Crystal record: Ba2InVO6 (P-3m1)

The starting structure is that of Ba2IrInO6 (P-3m1), with Ir replaced by V.

Method
VASP relaxed the atoms and the lattice in PBE+U, with PBE PAW potentials (O, V_pv, In_d, Ba_sv_GW), a 520 eV cutoff, Gaussian smearing of 0.05 eV, U = 3.25 eV on V d and 5×5×2 k-points along the computed cell's own vectors. r2SCAN was run once at that geometry, with no U, from the same starting spins. The spins are collinear and spin–orbit coupling is left out, so no moment has an orbital part. An atom's moment is the part within a sphere round it, so the atoms' moments needn't add up to the cell's.

Computing times, on virtual CPUs of a shared server
Method | k-points | Work | Runs | Total CPU time
PBE+U (VASP) | 5×5×2 | 1 cell of 30 atoms, relaxed | 4 | 6 h
r2SCAN (VASP) | 5×5×2 | 1 cell of 30 atoms, fixed geometry | 1 | 1.8 h
A total includes any relaxation, mostly from another method's geometry, and further runs for band edges, spin states, other properties or references, whose cells and meshes can differ.

The PBE+U formation energy is against the pure elements, each relaxed by the same method but with no U on V. It includes the fitted corrections of Wang et al. (2021) that the Materials Project uses: −0.687 eV for each O and −1.700 eV for each V. In a test on known compounds, such values lay typically 0.05 eV per atom from measured enthalpies, and over 0.18 in one case of ten. It doesn't show whether the crystal is stable against other compounds.

Structure
The crystal is trigonal, P-3m1 (No. 164), with a = 5.860 Å, c = 14.478 Å. These and the sites are of the conventional cell, and the computed one has 30 atoms.

Element | Site | Position | Spin moment in PBE+U (μB) | Spin moment in r2SCAN (μB)
O | 6i | 0.3532, 0.1766, 0.0858 | 0.00 | 0.00
O | 6i | 0.3069, 0.1534, 0.4239 | 0.00 | 0.00
O | 6i | 0.5144, 0.0288, 0.2401 | 0.00 | 0.00
V | 1b | 0, 0, 1/2 | 0.00 | 0.00
V | 2d | 2/3, 1/3, 0.1531 | 0.00 | 0.00
In | 2d | 2/3, 1/3, 0.3474 | 0.00 | 0.00
In | 1a | 0, 0, 0 | 0.00 | 0.00
Ba | 2d | 1/3, 2/3, 0.4031 | 0.00 | 0.00
Ba | 2d | 1/3, 2/3, 0.1002 | 0.00 | 0.00
Ba | 2c | 0, 0, 0.2497 | 0.00 | 0.00

Results
Net spin moment of the 30-atom cell: PBE+U gives 0.00 μB, r2SCAN gives 0.00 μB
Formation energy: PBE+U gives −2.665 eV/atom
Volume: PBE+U gives 14.35 Å³ per atom

In PBE+U the state given has no atom with a moment of 0.1 μB or more, and a gap at the computed k-points. Its spins started with sizes of 3 μB on V. The crystal was first relaxed from a start with parallel spins, and two other patterns of signs were then tried at that geometry. Both ended with much the same moments as the first. An order that wasn't tried may lie lower. The relaxation kept the symmetry of the atoms and their starting spins. Any distortions of under 0.02 Å were then averaged out.